Relaxed structures: YPtBi

A uniaxial stress strained YPtBi along [001]. Positive strain is tensile. The atoms and the rest of the lattice relaxed, so that the only stress is the imposed one.

YPtBi (F-43m), relaxed in PW91 (Quantum ESPRESSO):
{"group": "F-43m", "cell": {"a": 6.749}, "sites": [["Bi", "4a", 0, 0, 0], ["Pt", "4d", 0.25, 0.25, 0.75], ["Y", "4b", 0, 0, 0.5]]}

YPtBi (F-43m), -0.8% uniaxial strain along [001], relaxed in PBEsol (VASP):
{"group": "I-4m2", "cell": {"a": 4.713, "c": 6.595}, "sites": [["Bi", "2a", 0, 0, 0], ["Pt", "2d", 0, 0.5, 0.75], ["Y", "2b", 0, 0, 0.5]]}

YPtBi (F-43m), -0.8% uniaxial strain along [001], relaxed in PW91 (Quantum ESPRESSO):
{"group": "I-4m2", "cell": {"a": 4.784, "c": 6.695}, "sites": [["Bi", "2a", 0, 0, 0], ["Pt", "2c", 0, 0.5, 0.25], ["Y", "2b", 0, 0, 0.5]]}

YPtBi (F-43m), -0.8% uniaxial strain along [001], relaxed in LDA (SIESTA):
{"group": "I-4m2", "cell": {"a": 4.689, "c": 6.562}, "sites": [["Bi", "2a", 0, 0, 0], ["Pt", "2c", 0, 0.5, 0.25], ["Y", "2b", 0, 0, 0.5]]}

YPtBi (F-43m), +0.8% uniaxial strain along [001], relaxed in PBEsol (VASP):
{"group": "I-4m2", "cell": {"a": 4.69, "c": 6.702}, "sites": [["Bi", "2a", 0, 0, 0], ["Pt", "2c", 0, 0.5, 0.25], ["Y", "2b", 0, 0, 0.5]]}

YPtBi (F-43m), +0.8% uniaxial strain along [001], relaxed in PW91 (Quantum ESPRESSO):
{"group": "I-4m2", "cell": {"a": 4.761, "c": 6.803}, "sites": [["Bi", "2a", 0, 0, 0], ["Pt", "2c", 0, 0.5, 0.25], ["Y", "2b", 0, 0, 0.5]]}

YPtBi (F-43m), +0.8% uniaxial strain along [001], relaxed in LDA (SIESTA):
{"group": "I-4m2", "cell": {"a": 4.666, "c": 6.668}, "sites": [["Bi", "2a", 0, 0, 0], ["Pt", "2c", 0, 0.5, 0.25], ["Y", "2b", 0, 0, 0.5]]}

YPtBi (F-43m), +1.6% uniaxial strain along [001], relaxed in PBEsol (VASP):
{"group": "I-4m2", "cell": {"a": 4.679, "c": 6.755}, "sites": [["Bi", "2a", 0, 0, 0], ["Pt", "2c", 0, 0.5, 0.25], ["Y", "2b", 0, 0, 0.5]]}

YPtBi (F-43m), +1.6% uniaxial strain along [001], relaxed in PW91 (Quantum ESPRESSO):
{"group": "I-4m2", "cell": {"a": 4.749, "c": 6.857}, "sites": [["Bi", "2a", 0, 0, 0], ["Pt", "2c", 0, 0.5, 0.25], ["Y", "2b", 0, 0, 0.5]]}

YPtBi (F-43m), +1.6% uniaxial strain along [001], relaxed in r2SCAN (GPAW):
{"group": "I-4m2", "cell": {"a": 4.717, "c": 6.809}, "sites": [["Bi", "2a", 0, 0, 0], ["Pt", "2c", 0, 0.5, 0.25], ["Y", "2b", 0, 0, 0.5]]}

YPtBi (F-43m), +1.6% uniaxial strain along [001], relaxed in LDA (SIESTA):
{"group": "I-4m2", "cell": {"a": 4.655, "c": 6.721}, "sites": [["Bi", "2a", 0, 0, 0], ["Pt", "2c", 0, 0.5, 0.25], ["Y", "2b", 0, 0, 0.5]]}

YPtBi (F-43m), +1.6% uniaxial strain along [001], other dimensions held, relaxed in PBEsol (VASP):
{"group": "I-4m2", "cell": {"a": 4.701, "c": 6.755}, "sites": [["Bi", "2a", 0, 0, 0], ["Pt", "2c", 0, 0.5, 0.25], ["Y", "2b", 0, 0, 0.5]]}

YPtBi (F-43m), +1.6% uniaxial strain along [001], other dimensions held, relaxed in PW91 (Quantum ESPRESSO):
{"group": "I-4m2", "cell": {"a": 4.772, "c": 6.857}, "sites": [["Bi", "2a", 0, 0, 0], ["Pt", "2c", 0, 0.5, 0.25], ["Y", "2b", 0, 0, 0.5]]}

YPtBi (F-43m), +1.6% uniaxial strain along [001], other dimensions held, relaxed in LDA (SIESTA):
{"group": "I-4m2", "cell": {"a": 4.677, "c": 6.721}, "sites": [["Bi", "2a", 0, 0, 0], ["Pt", "2c", 0, 0.5, 0.25], ["Y", "2b", 0, 0, 0.5]]}
